Relaxed structures from a DFT study of interstitial Fe in C (Fd-3m)

They can include metastable forms, forms that only their symmetry keeps from distorting, and reference structures, such as a clean host or a free molecule. Many lattices were held, and may come from another functional.

A supercell with the defect (64 C and 1 Fe atoms, charge +1, net moment 1 μB), relaxed in r2SCAN:
65
Lattice="0 0 7.1222 0 -7.1222 0 7.1222 0 0" pbc="T T T"
C 5.769 -1.355 0.403
C 2.235 -1.324 0.442
C 4.003 -6.664 0.456
C 2.264 -4.857 0.485
C 0.457 -3.071 0.477
C 3.993 -3.094 0.454
C 0.585 -6.592 0.633
C 5.686 -4.788 0.554
C 3.114 -2.211 1.335
C 6.677 -2.209 1.333
C 4.908 -0.438 1.313
C 3.12 -5.776 1.361
C 1.34 -3.984 1.357
C 4.869 -3.942 1.399
C 1.359 -0.46 1.356
C 6.698 -5.766 1.455
C 2.243 -6.669 2.239
C 5.786 -6.691 2.235
C 3.993 -4.888 2.247
C 2.23 -3.105 2.237
C 5.785 -3.097 2.245
C 0.441 -1.344 2.217
C 4.011 -1.33 2.214
C 0.457 -4.865 2.271
C 1.357 -5.785 3.123
C 4.87 -5.796 3.105
C 3.114 -4.007 3.131
C 6.677 -4.009 3.133
C 1.331 -2.228 3.114
C 4.893 -2.235 3.106
C 6.683 -0.48 3.087
C 3.108 -0.447 3.102
C 0.483 -6.714 3.953
C 3.969 -6.687 3.982
C 2.235 -4.899 4.018
C 5.769 -4.939 3.986
C 0.441 -3.125 3.997
C 4.011 -3.128 4.011
C 5.78 -1.379 3.962
C 2.229 -1.343 3.998
C 6.583 -5.991 4.71
C 4.778 -0.517 4.824
C 3.12 -5.789 4.902
C 1.359 -3.985 4.881
C 4.908 -4.028 4.904
C 6.683 -2.255 4.862
C 3.108 -2.24 4.895
C 1.349 -0.456 4.886
C 5.831 -6.995 5.469
C 0.483 -1.389 5.75
C 2.239 -6.674 5.79
C 4.003 -4.885 5.8
C 2.243 -3.103 5.795
C 5.786 -3.106 5.773
C 3.969 -1.359 5.776
C 0.586 -4.709 5.872
C 6.584 -0.632 6.473
Fe 6.631 -5.901 6.563
C 1.442 -5.75 6.714
C 3.12 -3.98 6.688
C 6.698 -3.887 6.698
C 1.357 -2.219 6.679
C 4.87 -2.237 6.668
C 3.12 -0.439 6.675
C 4.798 -5.654 6.81

A supercell with the defect (216 C and 1 Fe atoms, charge +1, net moment 1 μB), relaxed in r2SCAN:
217
Lattice="0 0 10.6834 0 -10.6834 0 10.6834 0 0" pbc="T T T"
C 4.012 -10.235 0.448
C 2.235 -4.883 0.448
C 5.78 -4.891 0.445
C 9.345 -4.887 0.447
C 0.449 -3.118 0.435
C 4.008 -3.113 0.442
C 7.552 -3.128 0.435
C 9.325 -1.366 0.391
C 2.233 -1.341 0.436
C 5.785 -1.334 0.441
C 7.558 -10.229 0.454
C 5.783 -8.452 0.451
C 2.276 -8.413 0.489
C 4.018 -6.663 0.452
C 7.552 -6.651 0.458
C 0.456 -6.619 0.492
C 0.592 -10.14 0.642
C 9.254 -8.345 0.557
C 4.9 -7.559 1.343
C 3.122 -5.776 1.341
C 6.667 -5.771 1.341
C 1.338 -3.999 1.336
C 4.895 -4.001 1.334
C 8.451 -4.002 1.331
C 3.119 -2.225 1.332
C 6.675 -2.225 1.327
C 10.237 -2.225 1.311
C 4.898 -0.444 1.335
C 8.468 -0.439 1.313
C 3.139 -9.338 1.357
C 6.663 -9.341 1.352
C 1.345 -7.538 1.365
C 8.43 -7.494 1.408
C 10.237 -5.754 1.363
C 1.362 -0.462 1.36
C 10.261 -9.315 1.461
C 5.782 -10.236 2.23
C 9.349 -10.243 2.247
C 4.018 -8.45 2.24
C 2.235 -6.66 2.242
C 5.785 -6.67 2.232
C 0.447 -4.879 2.237
C 4.008 -4.89 2.228
C 7.563 -4.888 2.229
C 2.227 -3.113 2.222
C 5.786 -3.113 2.222
C 9.346 -3.112 2.214
C 0.44 -1.34 2.223
C 4.008 -1.334 2.222
C 7.572 -1.334 2.211
C 2.251 -10.23 2.251
C 0.456 -8.411 2.284
C 7.552 -8.445 2.252
C 9.343 -6.637 2.266
C 1.347 -9.338 3.139
C 4.898 -9.346 3.123
C 8.45 -9.345 3.126
C 3.122 -7.561 3.127
C 6.667 -7.561 3.131
C 10.237 -7.54 3.149
C 1.337 -5.776 3.127
C 4.895 -5.783 3.12
C 8.452 -5.767 3.135
C 3.116 -4.003 3.115
C 6.673 -4.003 3.113
C 10.237 -4 3.115
C 1.335 -2.229 3.111
C 4.896 -2.226 3.11
C 8.457 -2.227 3.103
C 10.238 -0.454 3.121
C 3.126 -0.446 3.122
C 6.677 -0.446 3.107
C 0.448 -10.242 4.008
C 4.01 -10.239 4.007
C 7.56 -10.242 4.002
C 2.235 -8.454 4.019
C 5.78 -8.457 4.012
C 9.345 -8.455 4.015
C 0.447 -6.666 4.023
C 4.008 -6.674 4.013
C 7.563 -6.673 4.015
C 2.228 -4.894 4.009
C 5.785 -4.896 4.006
C 9.345 -4.892 4.011
C 0.444 -3.121 3.998
C 4.006 -3.117 4.002
C 7.564 -3.119 3.997
C 2.228 -1.339 3.999
C 5.785 -1.339 3.996
C 9.345 -1.347 3.997
C 3.124 -9.351 4.897
C 6.665 -9.353 4.889
C 10.236 -9.355 4.894
C 1.338 -7.567 4.904
C 4.895 -7.568 4.902
C 8.451 -7.572 4.9
C 3.116 -5.787 4.899
C 6.673 -5.789 4.9
C 10.237 -5.788 4.903
C 1.335 -4.01 4.892
C 4.894 -4.01 4.893
C 8.454 -4.014 4.889
C 3.115 -2.231 4.89
C 6.671 -2.233 4.883
C 10.237 -2.244 4.878
C 1.34 -0.454 4.887
C 8.45 -0.457 4.881
C 4.892 -0.45 4.887
C 9.34 -10.258 5.765
C 2.237 -10.245 5.775
C 5.771 -10.246 5.772
C 0.449 -8.468 5.784
C 4.008 -8.46 5.789
C 7.552 -8.468 5.774
C 2.227 -6.68 5.79
C 5.786 -6.681 5.79
C 9.346 -6.689 5.79
C 0.444 -4.905 5.781
C 4.006 -4.901 5.786
C 7.564 -4.906 5.784
C 2.227 -3.124 5.779
C 5.783 -3.124 5.779
C 9.344 -3.138 5.765
C 0.447 -1.363 5.756
C 4.005 -1.343 5.777
C 7.555 -1.349 5.767
C 8.425 -9.369 6.644
C 8.443 -2.263 6.64
C 6.645 -0.458 6.648
C 10.24 -0.494 6.622
C 1.351 -9.361 6.657
C 4.895 -9.352 6.675
C 3.119 -7.57 6.677
C 6.675 -7.576 6.678
C 10.237 -7.591 6.678
C 1.335 -5.792 6.673
C 4.896 -5.792 6.677
C 8.457 -5.799 6.676
C 3.115 -4.013 6.672
C 6.671 -4.019 6.67
C 10.237 -4.025 6.659
C 1.337 -2.241 6.662
C 4.889 -2.236 6.667
C 3.121 -0.453 6.668
C 0.48 -10.29 7.496
C 7.516 -10.26 7.526
C 9.325 -8.511 7.536
C 0.447 -3.147 7.539
C 9.334 -1.402 7.5
C 4.007 -10.243 7.562
C 2.233 -8.466 7.562
C 5.785 -8.462 7.568
C 0.44 -6.679 7.562
C 4.008 -6.68 7.568
C 7.572 -6.692 7.569
C 2.228 -4.903 7.564
C 5.785 -4.907 7.564
C 9.345 -4.905 7.556
C 4.005 -3.126 7.56
C 7.555 -3.136 7.554
C 2.237 -1.348 7.554
C 5.769 -1.349 7.554
C 10.134 -9.576 8.255
C 1.362 -7.542 8.44
C 10.238 -5.782 8.449
C 1.34 -4.016 8.449
C 8.45 -4.021 8.445
C 6.645 -2.254 8.445
C 10.24 -2.281 8.409
C 3.121 -2.235 8.45
C 1.348 -0.466 8.436
C 8.323 -0.536 8.367
C 6.669 -9.357 8.456
C 3.123 -9.349 8.454
C 4.898 -7.568 8.459
C 8.468 -7.59 8.464
C 3.126 -5.781 8.457
C 6.677 -5.796 8.457
C 4.892 -4.016 8.453
C 4.892 -0.451 8.452
C 9.381 -10.575 9.011
C 2.242 -10.24 9.346
C 5.782 -10.241 9.345
C 9.349 -6.656 9.343
C 0.448 -4.894 9.344
C 4.01 -4.896 9.347
C 7.56 -4.901 9.344
C 2.237 -3.128 9.341
C 5.771 -3.131 9.34
C 9.34 -3.138 9.328
C 0.48 -1.407 9.296
C 7.516 -1.377 9.325
C 4.007 -1.34 9.343
C 4.012 -8.455 9.351
C 7.558 -8.449 9.357
C 0.592 -8.261 9.446
C 2.251 -6.651 9.356
C 5.782 -6.672 9.35
C 10.134 -0.648 10.01
Fe 10.197 -9.475 10.111
C 4.897 -9.346 10.24
C 6.663 -7.55 10.245
C 3.139 -7.545 10.248
C 1.347 -5.764 10.248
C 4.898 -5.78 10.24
C 8.45 -5.776 10.24
C 3.124 -4.005 10.235
C 6.665 -4.013 10.233
C 10.236 -4.009 10.231
C 8.425 -2.258 10.217
C 1.351 -2.245 10.225
C 4.895 -2.228 10.234
C 3.123 -0.448 10.237
C 6.669 -0.447 10.229
C 1.447 -9.309 10.277
C 10.261 -7.442 10.271
C 8.358 -9.216 10.37

A supercell with the defect (64 C and 1 Fe atoms, charge +1, net moment 1 μB), relaxed in HSE06 with r2SCAN's correction to the forces for the k-mesh:
65
Lattice="0 0 7.0868 0 -7.0868 0 7.0868 0 0" pbc="T T T"
C 3.977 -6.643 0.445
C 3.968 -3.09 0.44
C 5.737 -1.362 0.399
C 2.222 -1.332 0.43
C 2.245 -4.848 0.466
C 5.647 -4.771 0.543
C 0.45 -3.071 0.459
C 0.566 -6.602 0.601
C 3.098 -5.758 1.343
C 1.326 -3.978 1.337
C 3.093 -2.21 1.32
C 6.637 -2.21 1.32
C 1.352 -0.474 1.344
C 4.877 -0.446 1.301
C 6.652 -5.75 1.437
C 4.835 -3.928 1.386
C 5.751 -6.668 2.217
C 2.228 -6.649 2.215
C 0.45 -4.856 2.243
C 3.968 -4.874 2.225
C 2.214 -3.102 2.213
C 5.752 -3.09 2.224
C 0.437 -1.35 2.197
C 3.987 -1.334 2.195
C 1.346 -5.766 3.094
C 4.841 -5.774 3.082
C 3.093 -3.995 3.104
C 6.637 -3.995 3.104
C 1.32 -2.225 3.089
C 4.864 -2.229 3.085
C 3.09 -0.453 3.079
C 6.645 -0.482 3.067
C 0.479 -6.688 3.921
C 5.75 -1.376 3.938
C 3.95 -6.661 3.954
C 2.222 -4.885 3.982
C 5.737 -4.915 3.952
C 0.437 -3.117 3.964
C 3.988 -3.12 3.98
C 2.216 -1.346 3.968
C 6.564 -5.937 4.683
C 1.352 -3.97 4.841
C 6.645 -2.247 4.832
C 4.762 -0.518 4.796
C 3.1 -5.768 4.868
C 4.877 -4.013 4.868
C 3.09 -2.235 4.862
C 1.338 -0.461 4.854
C 5.805 -6.951 5.45
C 2.225 -6.652 5.749
C 5.751 -3.098 5.734
C 0.479 -1.393 5.713
C 3.95 -1.36 5.74
C 3.977 -4.869 5.758
C 0.566 -4.713 5.8
C 2.228 -3.1 5.752
Fe 6.589 -5.866 6.534
C 6.565 -0.631 6.464
C 3.098 -3.971 6.643
C 1.346 -2.22 6.635
C 4.841 -2.233 6.627
C 3.1 -0.447 6.633
C 1.426 -5.734 6.667
C 6.652 -3.877 6.651
C 4.767 -5.637 6.764

A supercell with the defect (64 C and 1 Fe atoms, charge +1, net moment 1 μB), relaxed in PBEsol with r2SCAN's correction to the forces for the k-mesh:
65
Lattice="0 0 7.1099 0 -7.1099 0 7.1099 0 0" pbc="T T T"
C 3.993 -6.665 0.444
C 3.983 -3.099 0.442
C 5.756 -1.362 0.395
C 2.228 -1.334 0.431
C 2.257 -4.858 0.473
C 5.671 -4.79 0.542
C 0.453 -3.076 0.466
C 0.587 -6.588 0.625
C 3.109 -5.775 1.349
C 1.333 -3.986 1.346
C 3.103 -2.216 1.324
C 6.659 -2.213 1.323
C 1.353 -0.471 1.345
C 4.894 -0.446 1.303
C 6.68 -5.765 1.441
C 4.855 -3.943 1.389
C 2.236 -6.668 2.224
C 5.772 -6.689 2.221
C 3.983 -4.889 2.232
C 2.223 -3.11 2.222
C 5.772 -3.101 2.231
C 0.438 -1.352 2.204
C 4.001 -1.338 2.2
C 0.453 -4.865 2.256
C 1.349 -5.783 3.107
C 4.856 -5.794 3.09
C 3.103 -4.007 3.116
C 6.659 -4.009 3.118
C 1.323 -2.232 3.1
C 4.878 -2.239 3.093
C 3.097 -0.455 3.086
C 6.666 -0.486 3.075
C 0.481 -6.712 3.936
C 5.766 -1.384 3.948
C 3.957 -6.685 3.963
C 2.228 -4.901 3.998
C 5.756 -4.937 3.97
C 0.438 -3.128 3.979
C 4.001 -3.132 3.994
C 2.222 -1.351 3.98
C 6.566 -5.987 4.695
C 6.666 -2.257 4.846
C 4.759 -0.527 4.805
C 3.109 -5.787 4.883
C 1.353 -3.987 4.861
C 4.894 -4.028 4.886
C 3.097 -2.245 4.877
C 1.343 -0.463 4.869
C 5.815 -6.993 5.449
C 0.481 -1.396 5.73
C 2.232 -6.673 5.768
C 3.993 -4.888 5.777
C 2.236 -3.108 5.774
C 5.772 -3.11 5.753
C 3.957 -1.369 5.757
C 0.587 -4.706 5.854
Fe 6.617 -5.897 6.545
C 6.566 -0.637 6.455
C 4.856 -2.241 6.647
C 1.433 -5.752 6.69
C 3.109 -3.983 6.666
C 6.68 -3.89 6.677
C 1.349 -2.225 6.659
C 3.109 -0.448 6.654
C 4.783 -5.653 6.788
